Computed properties of Ti4GeC2P (P-6m2)

Ti4GeC2P was derived from Hf4GeC2P (P-6m2) by replacing Hf by Ti.

How was it computed?
We optimised the atoms and lattice with plane-wave r2SCAN in our DFT code, keeping the symmetry. For comparison we relaxed it with PBEsol (our DFT code).

Computing times, on virtual CPUs of a shared AMD EPYC server
Method | k-points | One run
r2SCAN (our DFT code) | 14×14×3 | 51 s on 1 CPU
PBEsol (our DFT code) | 14×14×3 | 32 s on 1 CPU
LAK (VASP) | 14×14×3 | not given
r2SCAN-L (VASP) | 14×14×3 | not given
HSE06 (our DFT code) | 11×11×3 | 48 s on 4 CPUs
HISS (our DFT code) | 11×11×3 | 48 s on 4 CPUs
One run is the wall time to compute the 8-atom cell from scratch, at fixed geometry with those k-points, plus any analysis of its bands, orbitals and charges, which differs between methods.

The formation energy's elemental references include diamond-cubic C and orthorhombic P. The resistivity is only the part that phonons cause in a perfect, ordered crystal, by the Boltzmann equation with harmonic phonons and no thermal expansion. In tests, half of 74 compounds measured 1.1 to 2 times r2SCAN's value, or 1.2 to 2.1 times PBEsol's, in part from their defects. A quarter measured more, carbides often several times as much, and a few about a third less than was computed. The mean over directions is the inverse of the mean conductivity, and is near a polycrystal's value.

Where are the atoms?
The crystal is hexagonal (P-6m2). Its primitive cell in JSON:
{"lattice_angstrom": [[3.1397, 0.0, 0.0], [-1.5699, 2.7191, 0.0], [0.0, 0.0, 12.1549]], "species": ["C", "C", "P", "Ge", "Ti", "Ti", "Ti", "Ti"], "fractional": [[0.6667, 0.3333, 0.262], [0.6667, 0.3333, 0.738], [0.3333, 0.6667, 0.5], [0.0, 0.0, 0.0], [0.0, 0.0, 0.3592], [0.0, 0.0, 0.6408], [0.3333, 0.6667, 0.1695], [0.3333, 0.6667, 0.8305]]}

What does the calculation predict?
Property | Method and value
Formation energy (eV/atom) | r2SCAN gives −1.047, PBEsol gives −1.015
Volume per atom (Å³) | r2SCAN gives 12.97, PBEsol gives 12.64
Resistivity from phonons at 300 K (mean over directions), in μΩ cm | r2SCAN gives 21.9, PBEsol gives 17.6
Bulk modulus (GPa) | PBEsol gives 180

It has no band gap in r2SCAN, and the states at the Fermi level are mainly Ti d. It has none in HSE06 or HISS either.

What is known of its stability?
At 0 K, r2SCAN finds no imaginary vibration in a supercell of 256 atoms.